Relaxed structures: Sr2SnS4

One point defect at a time was put into Sr2SnS4: Sr vacancy (8-fold site); Sr vacancy (7-fold site); Sn vacancy. The perfect cell has 28 atoms. Its lattice was held, and the atoms relaxed.

A neutral Sr vacancy (8-fold site) in Sr2SnS4 (Ama2), 28-atom cell, spin-polarized, relaxed in r2SCAN (VASP):
27
Lattice="0 0 -7.3037 -10.045 0 0 0 10.4343 0" pbc="T T T"
S -2.636 4.62 -6.902
S -7.408 5.814 -6.902
S -9.442 2.356 -6.574
S -0.603 8.078 -6.574
S -5.584 2.381 -6.135
S -4.461 8.053 -6.135
Sr 0 5.217 -5.551
Sr -5.022 5.217 -4.955
Sn -7.677 2.277 -4.947
Sn -2.368 8.157 -4.947
Sr -2.751 1.915 -4.846
Sr -7.294 8.52 -4.846
S -7.808 4.391 -3.756
S -2.237 6.043 -3.756
S -7.66 0.604 -3.275
S -2.385 9.83 -3.275
S -4.525 3.118 -2.76
S -5.52 7.316 -2.76
S -0.726 2.784 -2.737
S -9.319 7.65 -2.737
Sr 0 0 -1.433
Sr -7.149 2.945 -1.27
Sn -2.659 2.929 -1.294
Sn -7.386 7.506 -1.294
Sr -2.896 7.49 -1.27
S -2.655 0.777 -0.2
S -7.39 9.657 -0.2

A neutral Sr vacancy (8-fold site) in Sr2SnS4 (Ama2), 28-atom cell, spin-polarized, relaxed in PBEsol (VASP):
27
Lattice="0 0 -7.2085 -9.9462 0 0 0 10.2471 0" pbc="T T T"
S -2.586 4.518 -6.78
S -7.36 5.729 -6.78
S -9.36 2.326 -6.483
S -0.587 7.921 -6.483
S -5.48 2.333 -6.08
S -4.466 7.914 -6.08
Sr 0 5.124 -5.383
Sn -7.567 2.232 -4.876
Sr -4.973 5.124 -4.944
Sn -2.38 8.015 -4.876
Sr -2.673 1.91 -4.816
Sr -7.274 8.337 -4.816
S -7.671 4.352 -3.684
S -2.276 5.895 -3.684
S -7.531 0.569 -3.181
S -2.415 9.678 -3.181
S -4.477 3.061 -2.753
S -5.469 7.186 -2.753
S -0.662 2.751 -2.745
S -9.285 7.496 -2.745
Sr 0 0 -1.426
Sn -2.597 2.836 -1.293
Sn -7.349 7.411 -1.293
Sr -7.083 2.888 -1.239
Sr -2.863 7.359 -1.239
S -2.63 0.686 -0.199
S -7.316 9.561 -0.199

A neutral Sn vacancy in Sr2SnS4 (Ama2), 28-atom cell, relaxed in r2SCAN (VASP):
27
Lattice="0 0 -7.3037 -10.045 0 0 0 10.4343 0" pbc="T T T"
S -2.511 0.818 -7.153
S -7.534 5.75 -6.927
S -2.511 4.648 -6.675
S -4.263 7.842 -6.622
S -0.759 7.842 -6.622
S -9.476 2.272 -6.261
S -5.592 2.272 -6.261
S -2.511 8.088 -5.455
Sr -10.018 5.185 -5.208
Sr -5.049 5.185 -5.208
Sn -7.534 2.269 -4.868
Sr -7.534 8.507 -4.862
Sr -2.511 1.645 -4.45
S -7.534 4.42 -3.768
S -7.534 0.596 -3.147
S -9.499 7.431 -2.857
S -5.568 7.431 -2.857
S -2.511 9.667 -2.853
S -4.402 3.035 -2.5
S -0.621 3.035 -2.5
Sr -2.511 7.041 -1.573
Sn -7.534 7.319 -1.439
Sr -4.887 10.338 -1.341
Sr -0.136 10.338 -1.341
Sr -7.534 3.101 -1.173
Sn -2.511 2.897 -1.001
S -7.534 9.434 -0.261

A neutral Sn vacancy in Sr2SnS4 (Ama2), 28-atom cell, relaxed in PBEsol (VASP):
27
Lattice="0 0 -7.2085 -9.9462 0 0 0 10.2471 0" pbc="T T T"
S -2.487 0.727 -7.086
S -7.46 5.643 -6.765
S -2.487 4.56 -6.568
S -4.258 7.714 -6.532
S -0.715 7.714 -6.532
S -9.415 2.241 -6.194
S -5.504 2.241 -6.194
S -2.487 8.001 -5.359
Sr -9.938 5.106 -5.109
Sr -4.981 5.106 -5.109
Sn -7.46 2.232 -4.807
Sr -7.46 8.316 -4.808
Sr -2.487 1.635 -4.435
S -7.46 4.387 -3.696
S -7.46 0.564 -3.076
S -2.487 9.46 -2.864
S -9.437 7.315 -2.816
S -5.483 7.315 -2.816
S -4.383 2.97 -2.503
S -0.59 2.97 -2.503
Sr -2.487 6.891 -1.5
Sn -7.46 7.182 -1.406
Sr -4.853 10.139 -1.368
Sr -0.12 10.139 -1.368
Sr -7.46 3.038 -1.143
Sn -2.487 2.821 -1.009
S -7.46 9.315 -0.247
